Relaxed structures: In2HfSiO7

Films of In2HfSiO7 with (010) faces were cut to different thicknesses. Each has the bulk's composition, and bare surfaces. Indices refer to the conventional cell of the ordered crystal (Cm). The in-plane lattice was held at the bulk's, and all atoms relaxed.

The (010) surface of In2HfSiO7 (Cm), 4.4 Å film, relaxed in HSE06:
11
Lattice="5.2342 -0.0136 0 -1.2872 6.4614 0 0 0 16.4582" pbc="T T F"
O 0.001 5.062 6.521
In 5.214 0.082 6.734
O 3.799 1.522 6.871
O 1.59 0.572 8.229
Si 2.863 1.679 8.229
O 1.977 3.032 8.229
Hf 0.995 4.762 8.229
O 2.776 5.61 8.229
O 3.799 1.522 9.588
In 5.214 0.082 9.724
O 0.001 5.062 9.937

The (010) surface of In2HfSiO7 (Cm), 4.4 Å film, relaxed in PBEsol:
11
Lattice="5.2142 0 0 -1.2655 6.48 0 0 0 16.4582" pbc="T T F"
O 0.021 5.07 6.514
In -0.017 0.098 6.731
O 3.789 1.554 6.85
O 1.586 0.566 8.229
Si 2.861 1.685 8.229
O 1.968 3.044 8.229
Hf 1 4.778 8.229
O 2.769 5.642 8.229
O 3.789 1.554 9.608
In -0.017 0.098 9.727
O 0.021 5.07 9.944

The (010) surface of In2HfSiO7 (Cm), 4.4 Å film, relaxed in r2SCAN:
11
Lattice="5.2117 -0.0076 0 -1.2743 6.4856 0 0 0 16.4582" pbc="T T F"
O 0.017 5.079 6.513
In -0.016 0.1 6.727
O 3.776 1.538 6.866
O 1.581 0.573 8.229
Si 2.846 1.689 8.229
O 1.96 3.042 8.229
Hf 0.999 4.781 8.229
O 2.777 5.631 8.229
O 3.776 1.538 9.592
In -0.016 0.1 9.731
O 0.017 5.079 9.945

The (010) surface of In2HfSiO7 (Cm), 8.8 Å film, relaxed in HSE06:
22
Lattice="5.2342 -0.0136 0 -1.2872 6.4614 0 0 0 20.8632" pbc="T T F"
O 0.049 5.217 6.389
In 0.039 0.202 6.839
O 3.732 1.465 6.787
O 1.894 3.035 7.868
Hf 1.089 4.823 8.021
Si 2.796 1.716 8.113
O 1.624 0.541 8.33
O 2.859 5.671 8.342
O 3.741 1.754 9.456
O 0.002 4.677 9.68
In 3.884 6.362 10.027
In 4.528 3.131 10.836
O 0.646 1.446 11.184
O 3.097 4.985 11.408
O 3.503 2.441 12.521
O 0.98 3.771 12.534
Si 2.152 4.946 12.75
Hf 1.732 1.593 12.842
O 1.25 6.265 12.995
In -0.605 3.433 14.024
O 3.089 4.696 14.076
O 0.693 1.986 14.474

The (010) surface of In2HfSiO7 (Cm), 8.8 Å film, relaxed in PBEsol:
22
Lattice="5.2142 0 0 -1.2655 6.48 0 0 0 20.8632" pbc="T T F"
O 0.08 5.24 6.375
In 0.038 0.204 6.834
O 3.712 1.49 6.771
O 1.883 3.044 7.877
Hf 1.099 4.838 8.021
Si 2.787 1.716 8.124
O 2.857 5.696 8.337
O 1.607 0.537 8.35
O 3.742 1.756 9.473
O 0.024 4.706 9.678
In 3.888 6.414 10.022
In 4.521 3.174 10.842
O 0.656 1.466 11.185
O 3.109 4.996 11.391
O 3.489 2.456 12.526
O 0.974 3.777 12.513
Si 2.155 4.956 12.74
Hf 1.732 1.598 12.843
O 1.25 6.284 12.986
In -0.594 3.444 14.029
O 3.08 4.73 14.092
O 0.713 2 14.488

The (010) surface of In2HfSiO7 (Cm), 8.8 Å film, relaxed in r2SCAN:
22
Lattice="5.2117 -0.0076 0 -1.2743 6.4856 0 0 0 20.8632" pbc="T T F"
O 0.069 5.245 6.38
In 0.039 0.21 6.831
O 3.701 1.479 6.792
O 1.87 3.038 7.882
Hf 1.095 4.84 8.022
Si 2.775 1.721 8.129
O 1.608 0.54 8.348
O 2.861 5.687 8.335
O 3.729 1.759 9.467
O 0.024 4.705 9.685
In 3.884 6.405 10.021
In 4.521 3.162 10.842
O 0.661 1.463 11.178
O 3.092 5.002 11.396
O 3.498 2.444 12.528
O 0.97 3.783 12.515
Si 2.138 4.964 12.734
Hf 1.732 1.597 12.842
O 1.233 6.281 12.981
In -0.598 3.453 14.032
O 3.064 4.722 14.071
O 0.706 2.002 14.483

The (010) surface of In2HfSiO7 (Cm), 13.2 Å film, relaxed in HSE06:
33
Lattice="5.2342 -0.0136 0 -1.2872 6.4614 0 0 0 25.2681" pbc="T T F"
O 0.041 5.25 6.366
In 0.045 0.25 6.819
O 3.764 1.54 6.84
O 1.871 3.056 7.865
Hf 1.081 4.849 8.001
Si 2.785 1.752 8.145
O 1.626 0.556 8.306
O 2.859 5.694 8.303
O 3.663 1.785 9.532
O 0.032 4.701 9.684
In 3.874 6.353 9.987
In 4.55 3.176 10.884
O 0.667 1.49 11.034
O 3.085 4.881 11.298
Hf 1.815 1.607 12.634
O 3.599 2.497 12.634
O 1.038 3.669 12.634
Si 2.127 4.909 12.634
O 1.25 6.256 12.634
O 3.085 4.881 13.97
O 0.667 1.49 14.234
In 4.55 3.176 14.384
In 3.874 6.353 15.281
O 0.032 4.701 15.584
O 3.663 1.785 15.737
O 1.626 0.556 16.962
O 2.859 5.694 16.966
Si 2.785 1.752 17.123
Hf 1.081 4.849 17.267
O 1.871 3.056 17.403
In 0.045 0.25 18.449
O 3.764 1.54 18.428
O 0.041 5.25 18.902

The (010) surface of In2HfSiO7 (Cm), 13.2 Å film, relaxed in PBEsol:
33
Lattice="5.2142 0 0 -1.2655 6.48 0 0 0 25.2681" pbc="T T F"
O 0.07 5.265 6.36
In 0.043 0.245 6.818
O 3.746 1.566 6.832
O 1.862 3.062 7.889
Hf 1.09 4.861 8.009
Si 2.777 1.746 8.162
O 1.609 0.547 8.329
O 2.855 5.714 8.301
O 3.665 1.774 9.557
O 0.051 4.735 9.694
In 3.867 6.41 9.99
In 4.553 3.215 10.889
O 0.693 1.519 11.026
O 3.081 4.902 11.284
Hf 1.824 1.619 12.634
O 3.591 2.524 12.634
O 1.02 3.685 12.634
Si 2.126 4.924 12.634
O 1.252 6.283 12.634
O 3.081 4.902 13.984
O 0.693 1.519 14.242
In 4.553 3.215 14.379
In 3.867 6.41 15.278
O 0.051 4.735 15.574
O 3.665 1.774 15.711
O 1.609 0.547 16.939
O 2.855 5.714 16.967
Si 2.777 1.746 17.106
Hf 1.09 4.861 17.259
O 1.862 3.062 17.379
In 0.043 0.245 18.45
O 3.746 1.566 18.436
O 0.07 5.265 18.908

The (010) surface of In2HfSiO7 (Cm), 13.2 Å film, relaxed in r2SCAN:
33
Lattice="5.2117 -0.0076 0 -1.2743 6.4856 0 0 0 25.2681" pbc="T T F"
O 0.059 5.273 6.364
In 0.044 0.253 6.818
O 3.733 1.553 6.853
O 1.846 3.057 7.893
Hf 1.085 4.864 8.01
Si 2.762 1.753 8.168
O 1.608 0.552 8.329
O 2.86 5.706 8.302
O 3.651 1.782 9.551
O 0.052 4.735 9.701
In 3.865 6.4 9.992
In 4.548 3.207 10.891
O 0.689 1.514 11.026
O 3.072 4.904 11.296
Hf 1.822 1.616 12.634
O 3.597 2.505 12.634
O 1.025 3.688 12.634
Si 2.114 4.931 12.634
O 1.236 6.277 12.634
O 3.072 4.904 13.972
O 0.689 1.514 14.242
In 4.548 3.207 14.378
In 3.865 6.4 15.276
O 0.052 4.735 15.568
O 3.651 1.782 15.717
O 1.608 0.552 16.939
O 2.86 5.706 16.966
Si 2.762 1.753 17.1
Hf 1.085 4.864 17.258
O 1.846 3.057 17.376
O 3.733 1.553 18.415
In 0.044 0.253 18.451
O 0.059 5.273 18.904
